Relaxed structures: SrNbNO2

In SrNbNO2, a fraction x of the Sr atoms was replaced by Ca. Every composition used one cell of 10 atoms with 2 of these sites, and the atoms and the lattice relaxed.

SrNbNO2 (P4mm), relaxed in MS1 (VASP):
{"group": "P4mm", "cell": {"a": 3.907, "c": 4.726}, "sites": [["N", "1b", 0.5, 0.5, 0.8848], ["Nb", "1b", 0.5, 0.5, 0.505], ["O", "2c", 0, 0.5, 0.4004], ["Sr", "1a", 0, 0, 0.0299]]}

SrNbNO2 (P4mm), relaxed in AM05 (SIESTA):
{"group": "P4mm", "cell": {"a": 3.954, "c": 4.387}, "sites": [["N", "1b", 0.5, 0.5, 0.9087], ["Nb", "1b", 0.5, 0.5, 0.4919], ["O", "2c", 0, 0.5, 0.4073], ["Sr", "1a", 0, 0, 0.0051]]}

SrCaNb2N2O4 (I4mm), unstable to distortion according to a learned potential, relaxed in PBEsol (our DFT code):
{"group": "I4mm", "cell": {"a": 5.488, "c": 9.013}, "sites": [["Ca", "2a", 0, 0, 0.032], ["N", "4b", 0, 0.5, 0.4495], ["Nb", "4b", 0, 0.5, 0.2488], ["O", "8c", 0.2466, 0.2466, 0.1961], ["Sr", "2a", 0, 0, 0.5073]]}

SrCaNb2N2O4 (I4mm), unstable to distortion according to a learned potential, relaxed in MS1 (VASP):
{"group": "I4mm", "cell": {"a": 5.465, "c": 9.521}, "sites": [["Ca", "2a", 0, 0, 0.0347], ["N", "4b", 0, 0.5, 0.4416], ["Nb", "4b", 0, 0.5, 0.2531], ["O", "8c", 0.2472, 0.2472, 0.1958], ["Sr", "2a", 0, 0, 0.5129]]}

SrCaNb2N2O4 (I4mm), unstable to distortion according to a learned potential, relaxed in HSE06 (our DFT code):
{"group": "I4mm", "cell": {"a": 5.455, "c": 9.385}, "sites": [["Ca", "2a", 0, 0, 0.0372], ["N", "4b", 0, 0.5, 0.4419], ["Nb", "4b", 0, 0.5, 0.2522], ["O", "8c", 0.247, 0.247, 0.1954], ["Sr", "2a", 0, 0, 0.5133]]}

SrCaNb2N2O4 (I4mm), unstable to distortion according to a learned potential, relaxed in AM05 (SIESTA):
{"group": "I4mm", "cell": {"a": 5.509, "c": 9.026}, "sites": [["Ca", "2a", 0, 0, 0.0302], ["N", "4b", 0, 0.5, 0.4501], ["Nb", "4b", 0, 0.5, 0.2486], ["O", "8c", 0.2465, 0.2465, 0.1968], ["Sr", "2a", 0, 0, 0.5056]]}

CaNbNO2 (P4mm), relaxed in MS1 (VASP):
{"group": "P4mm", "cell": {"a": 3.815, "c": 4.774}, "sites": [["Ca", "1a", 0, 0, 0.0608], ["N", "1b", 0.5, 0.5, 0.8845], ["Nb", "1b", 0.5, 0.5, 0.508], ["O", "2c", 0, 0.5, 0.3836]]}

CaNbNO2 (P4mm), relaxed in AM05 (SIESTA):
{"group": "P4mm", "cell": {"a": 3.829, "c": 4.615}, "sites": [["Ca", "1b", 0.5, 0.5, 0.0565], ["N", "1a", 0, 0, 0.896], ["Nb", "1a", 0, 0, 0.5026], ["O", "2c", 0, 0.5, 0.3827]]}
